Relaxed structures: Ga2AlN3

The amount of S in Ga2AlN3 was varied, by putting it in place of one N atom (site 5 of 6) in cells of 36, 24 and 12 atoms. In each cell the atoms and the lattice relaxed.

Ga2AlN3 (Cm), relaxed in PBE (VASP):
{"group": "Cm", "cell": {"a": 11.731, "b": 3.188, "c": 7.565, "beta": 105.09}, "sites": [["Al", "2a", 0.2782, 0, 0.0543], ["Al", "2a", 0.3871, 0.5, 0.7809], ["Ga", "2a", 0.0553, 0.5, 0.1091], ["Ga", "2a", 0.1104, 0.5, 0.7239], ["Ga", "2a", 0.2232, 0, 0.4451], ["Ga", "2a", 0.4432, 0.5, 0.3893], ["N", "2a", 0.0103, 0, 0.6569], ["N", "2a", 0.0701, 0, 0.2637], ["N", "2a", 0.1867, 0.5, 0.989], ["N", "2a", 0.2397, 0.5, 0.601], ["N", "2a", 0.3462, 0, 0.3111], ["N", "2a", 0.3998, 0, 0.9257]]}

S substituting for N (site 5 of 6) in Ga2AlN3 (Cm), 5.56% S, relaxed in PBE (VASP):
36
Lattice="2.0191 0 -7.4101 -5.9671 4.8431 -0.0005 5.9671 4.8431 0.0005" pbc="T T T"
N 5.759 3.229 -7.375
N -0.253 4.848 -7.325
N 5.714 6.452 -7.324
N 3.057 1.61 -6.883
N 3.057 4.847 -6.883
N 3.058 8.072 -6.851
Al 2.708 3.229 -5.968
Al -3.009 4.86 -5.795
Al 2.958 6.44 -5.794
Ga 0.446 8.072 -5.526
Ga 0.128 1.604 -5.367
Ga 0.128 4.853 -5.367
N 1.16 3.229 -4.885
N 7.229 4.878 -4.88
N 1.262 6.423 -4.881
N -1.643 4.816 -4.456
N 4.324 6.485 -4.456
S 4.37 3.229 -4.434
Ga -1.774 3.229 -3.287
Ga 4.168 5.087 -3.116
Ga -1.799 6.214 -3.116
Ga 1.462 3.229 -2.892
Ga -4.52 4.835 -2.885
Ga 1.447 6.466 -2.885
N 2.432 1.596 -2.274
N 2.432 4.861 -2.274
N 2.449 8.072 -2.301
N -0.303 3.229 -1.96
N 5.681 4.866 -1.929
N -0.286 6.435 -1.93
Ga -0.456 1.625 -0.807
Ga -0.456 4.832 -0.807
Ga -0.422 8.072 -0.846
Al -3.222 3.229 -0.4
Al 2.745 4.841 -0.389
Al -3.222 6.46 -0.39

S substituting for N (site 5 of 6) in Ga2AlN3 (Cm), 8.33% S, relaxed in PBE (VASP):
24
Lattice="-6.013 1.6227 0.0067 -0.0006 6.4888 0.0007 2.0436 -3.2453 -7.4608" pbc="T T T"
N -0.221 -1.616 -7.397
N -0.238 1.616 -7.396
N -2.941 0.011 -6.913
N -2.922 3.223 -6.938
Al -3.218 4.841 -6.013
Al -3.032 1.639 -5.833
Ga 0.397 -1.601 -5.534
Ga 0.149 1.611 -5.429
N 1.281 0.031 -4.912
N 1.233 3.218 -4.945
N -1.627 1.619 -4.542
S -1.618 4.869 -4.412
Ga -1.814 0.269 -3.101
Ga -1.816 2.976 -3.104
Ga -4.573 1.622 -2.889
Ga -4.526 4.869 -2.913
N -3.586 3.233 -2.285
N -3.578 6.504 -2.288
N -0.278 0 -1.923
N -0.266 3.24 -1.95
Ga -0.436 1.639 -0.838
Ga -0.463 4.846 -0.839
Al -3.26 3.247 -0.391
Al -3.25 6.486 -0.394

S substituting for N (site 5 of 6) in Ga2AlN3 (Cm), 16.7% S, relaxed in PBE (VASP):
12
Lattice="0 -3.2639 0 -6.1879 1.6319 0.0217 2.1215 0 -7.6745" pbc="T T T"
N -0.242 -1.632 -7.62
N -3.003 0 -7.151
Al -3.272 -1.632 -6.195
Ga 0.415 -1.632 -5.739
N 1.351 0 -5.119
S -1.63 -1.632 -4.602
Ga -4.691 -1.632 -2.979
Ga -1.902 0 -2.967
N -3.718 0 -2.292
N -0.248 0 -1.958
Ga -0.465 -1.632 -0.853
Al -3.369 0 -0.372
